Relaxed structures: BaO

In BaO, a fraction x of the O atoms was replaced by Te. Every composition used one cell of 8 atoms with 4 of these sites, and the atoms and the lattice relaxed.

Ba4TeO3 (Pm-3m), unstable to distortion according to a learned potential, relaxed in PBEsol (VASP):
{"group": "Pm-3m", "cell": {"a": 6.058}, "sites": [["Ba", "1a", 0, 0, 0], ["Ba", "3c", 0, 0.5, 0.5], ["O", "3d", 0, 0, 0.5], ["Te", "1b", 0.5, 0.5, 0.5]]}

Ba2TeO (P4/mmm), relaxed in r2SCAN (VASP):
{"group": "P4/mmm", "cell": {"a": 4.617, "c": 6.551}, "sites": [["Ba", "1a", 0, 0, 0], ["Ba", "1d", 0.5, 0.5, 0.5], ["O", "1c", 0.5, 0.5, 0], ["Te", "1b", 0, 0, 0.5]]}

Ba2TeO (P4/mmm), relaxed in PBEsol (VASP):
{"group": "P4/mmm", "cell": {"a": 4.552, "c": 6.468}, "sites": [["Ba", "1a", 0, 0, 0], ["Ba", "1d", 0.5, 0.5, 0.5], ["O", "1c", 0.5, 0.5, 0], ["Te", "1b", 0, 0, 0.5]]}

Ba4Te3O (Pm-3m), unstable to distortion according to a learned potential, relaxed in PBEsol (VASP):
{"group": "Pm-3m", "cell": {"a": 6.729}, "sites": [["Ba", "1b", 0.5, 0.5, 0.5], ["Ba", "3d", 0, 0, 0.5], ["O", "1a", 0, 0, 0], ["Te", "3c", 0, 0.5, 0.5]]}
